ZrNiSi (Imma)

ZrNiSi was derived from NbNiSi (Imma) by replacing Nb by Zr.

Structure relaxed by r2SCAN in our DFT code. Relaxed separately: the hybrid HSE06 (our DFT code).

Computing times, on virtual CPUs of a shared AMD EPYC server
Method | k-points | One run
r2SCAN (our DFT code) | 10×10×10 | 65 s on 1 CPU
SCAN (VASP) | 10×10×10 | not given
HSE06 (our DFT code) | 8×8×8 | 47 s on 6 CPUs
HISS (our DFT code) | 8×8×8 | 48 s on 6 CPUs
One run is the wall time to compute the 6-atom cell from scratch, at fixed geometry with those k-points, plus any analysis of its bands, orbitals and charges, which differs between methods.

The properties listed below are for a state with no moment on Ni. The plasma energy is the unscreened one, from the bands' slopes on the Fermi surface, which was sampled on a fine grid of its own, and not on the k-mesh. It is not the plasmon's energy, which is shifted by transitions between bands. Among metals that have been measured, Drude fits to optical data mostly come within 10% of such values for simple and noble metals. They are up to about 40% lower for transition metals and their compounds, and lower still for strongly correlated ones. The mean over directions is a root mean square. The resistivity is only the part that phonons cause in a perfect, ordered crystal, by the Boltzmann equation with harmonic phonons and no thermal expansion. In tests, half of 74 compounds measured 1.1 to 2 times r2SCAN's value, or 1.2 to 2.1 times PBEsol's, in part from their defects. A quarter measured more, carbides often several times as much, and a few about a third less than was computed. The mean over directions is the inverse of the mean conductivity, and is near a polycrystal's value. HSE06 tends to make a metal's bands too wide and its moments too large, so a GGA is often nearer to measurement.

The crystal is orthorhombic (Imma). Its primitive cell in extended XYZ format, in Å:
6
Lattice="-2.4658 2.5078 3.4631 2.4658 -2.5078 3.4631 2.4658 2.5078 -3.4631" pbc="T T T"
Si 0 2.508 0
Si 0 0 0
Ni 1.233 -1.254 1.732
Ni 1.233 1.254 -1.732
Zr 2.466 1.254 0.87
Zr 0 1.254 2.593

At 0 K, r2SCAN finds no imaginary vibration in a supercell of 384 atoms.

Formation energy (eV/atom): r2SCAN gives −0.741, HSE06 gives −0.732
Volume per atom (Å³): r2SCAN gives 14.28, HSE06 gives 14.24
Resistivity from phonons at 300 K (mean over directions), in μΩ cm: r2SCAN gives 48.2
Drude plasma energy (mean over directions), in eV: r2SCAN gives 2.97

It has no band gap in r2SCAN, and the states at the Fermi level are mainly Zr d and Ni d. It has none in HSE06 or HISS either.